Relaxed structures: Ag4TeO4S

In Ag4TeO4S, one O atom in 16 (site 2 of 2) was replaced by As or Br. All runs used one cell of 40 atoms, in which the atoms and the lattice relaxed.

As substituting for O (site 2 of 2) in Ag4TeO4S (P213), 1 in 16, relaxed in r2SCAN:
40
Lattice="8.7904 0.1031 -0.1895 0.1041 8.8912 0.0504 -0.1895 0.0497 8.7726" pbc="T T T"
Ag 8.742 8.931 -0.13
Ag 0.736 2.621 0.104
O 2.168 5.078 0.053
O 6.386 8.721 0.165
O 4.579 7.116 0.303
Ag 2.491 0.375 0.804
S 5.53 7.936 1.108
Ag 8.33 5.606 1.509
Te 7.225 3.012 1.612
O 4.732 8.907 1.915
O 6.354 7.081 1.971
O 2.485 2.599 2.265
O 4.208 4.334 2.273
Ag 0.257 0.979 2.591
Te 1.502 7.381 2.787
S 3.366 3.424 3.101
Ag 6.191 4.875 3.515
O 4.269 2.574 3.934
O 2.554 4.271 4.031
Ag 0.174 4.233 4.051
Ag 4.322 0.196 4.241
Ag 8.043 6.977 4.225
O 6.706 0.165 4.388
Ag 3.525 6.439 4.548
O 8.415 1.862 4.614
Ag 1.796 8.707 5.236
S 7.462 0.994 5.37
Te 5.895 6.05 5.996
Ag 4.544 3.602 6.121
O 6.55 1.792 6.196
O 8.386 8.96 6.269
As 0.248 4.061 6.603
O 1.959 6.693 6.935
Ag 4.173 8.149 6.888
Te 2.649 1.703 7.087
Ag 6.901 4.172 7.837
S 1.163 5.795 7.784
O 0.03 6.533 8.427
Ag 5.039 2.037 8.538
Ag 4.313 4.778 8.681

As substituting for O (site 2 of 2) in Ag4TeO4S (P213), 1 in 16, relaxed in PBEsol:
40
Lattice="8.678 0.1206 -0.1821 0.1214 8.8188 0.0474 -0.1813 0.0464 8.6871" pbc="T T T"
Ag 8.686 8.816 -0.055
Ag 0.656 2.552 0.083
O 2.165 5.026 0.08
O 6.338 8.726 0.186
O 4.556 7.062 0.25
Ag 2.492 0.455 0.736
S 5.474 7.895 1.098
Ag 8.224 5.523 1.485
Te 7.109 2.972 1.614
O 4.63 8.836 1.913
O 6.3 7.038 1.966
O 2.455 2.597 2.254
O 4.206 4.325 2.266
Ag 0.317 0.98 2.577
Te 1.525 7.298 2.705
S 3.347 3.414 3.092
Ag 6.146 4.86 3.516
O 4.247 2.554 3.937
Ag 0.191 4.239 4.018
O 2.535 4.277 4.029
Ag 7.985 6.962 4.121
Ag 4.246 0.202 4.229
O 6.615 0.134 4.371
Ag 3.542 6.397 4.511
O 8.313 1.87 4.555
Ag 1.77 8.594 5.142
S 7.373 0.994 5.341
Te 5.893 6.049 5.956
Ag 4.503 3.654 6.057
O 6.451 1.803 6.155
O 8.34 8.914 6.252
As 0.243 3.959 6.53
O 1.938 6.622 6.844
Ag 4.079 8.101 6.829
Te 2.58 1.739 6.942
S 1.156 5.712 7.705
Ag 6.816 4.147 7.782
O 0.001 6.446 8.349
Ag 4.949 2.022 8.386
Ag 4.273 4.723 8.602

As substituting for O (site 2 of 2) in Ag4TeO4S (P213), 1 in 16, relaxed in r2SCAN+D3(BJ)-ATM:
40
Lattice="8.7319 0.0966 -0.1757 0.0982 8.813 0.0623 -0.1758 0.0613 8.7163" pbc="T T T"
O 2.13 5.025 0.09
O 6.326 8.607 0.115
Ag 0.734 2.621 0.159
O 4.479 7.07 0.363
Ag 2.467 0.33 0.76
S 5.48 7.881 1.113
Ag 8.255 5.54 1.52
Te 7.145 2.945 1.653
O 4.636 0.095 1.838
O 6.302 7.034 1.983
O 2.491 2.572 2.24
O 4.166 4.351 2.271
Ag 0.255 0.928 2.575
Te 1.529 7.275 2.768
S 3.357 3.402 3.084
Ag 6.144 4.853 3.538
O 4.29 2.561 3.893
Ag 0.165 4.146 4.01
O 2.533 4.206 4.041
Ag 4.309 0.196 4.194
O 6.686 0.184 4.301
Ag 8.053 6.885 4.27
O 8.415 1.838 4.625
Ag 3.53 6.371 4.559
Ag 1.799 8.634 5.196
S 7.42 0.972 5.329
Te 5.887 6.029 6.019
Ag 4.53 3.591 6.085
O 6.503 1.766 6.151
O 8.298 8.822 6.236
As 0.252 4.032 6.566
O 1.968 6.655 6.922
Ag 4.181 8.143 6.862
Te 2.599 1.733 7.019
Ag 6.866 4.115 7.829
S 1.155 5.759 7.754
O 0.018 6.498 8.385
Ag 4.956 2.039 8.522
Ag 4.294 4.78 8.626
Ag 8.483 8.934 8.592
